Orthorhombic NdCoB2 from first principles

NdCoB2 was built from FeCoB2 (Pmn21; itself made from FeB by substitution) by replacing Fe by Nd.

Structure relaxed by PBE in the program VASP. Relaxed separately: the machine-learned potential PET-OMat-S.

Computing times, on virtual CPUs of a shared server
Method | k-points | One run
PBE (VASP) | 13×8×10 | 5.9 min on 16 CPUs
PET-OMat-S | n/a | under 1 s on 1 CPU
One run is the wall time to compute the 8-atom cell from scratch, at fixed geometry with those k-points, plus any analysis of its bands, orbitals and charges, which differs between methods.

The cell's proportions changed by 56% as it relaxed. A machine-learned potential finds that this structure, once disturbed, distorts and gains at least 30 meV per atom. The density of states is a broadened average over interpolated bands, and can be 20% or more from the value at the Fermi level itself. PBE: Without U the 4f levels lie too near the Fermi level. The spins were started parallel, and another order may lie lower.

Property | PBE | PET-OMat-S
Formation energy (eV/atom) | −0.274 | −0.219
Spin moment per atom (μB) | 0.88 | n/a
Volume per atom (Å³) | 12.70 | 13.00
Bulk modulus (GPa) | n/a | 122
Density of states at E_F (states/eV per atom) | 1.40 | n/a

It has no band gap in PBE, and the states at the Fermi level are mainly Nd f and Co d.

At 0 K, PET-OMat-S finds it unstable, with imaginary vibration in a supercell of 32 atoms (down to 69i cm⁻¹).

The crystal is orthorhombic (Pmn21). Its primitive cell in POSCAR format:
NdCoB2
1.0
3.0833 0 0
0 5.3313 0
0 0 6.1807
B Nd Co
4 2 2
Direct
0 0.6216 0.9716
0.5 0.6392 0.0815
0.5 0.3784 0.4716
0 0.3608 0.5815
0.5 0.8833 0.6331
0 0.1167 0.1331
0 0.592 0.3137
0.5 0.408 0.8137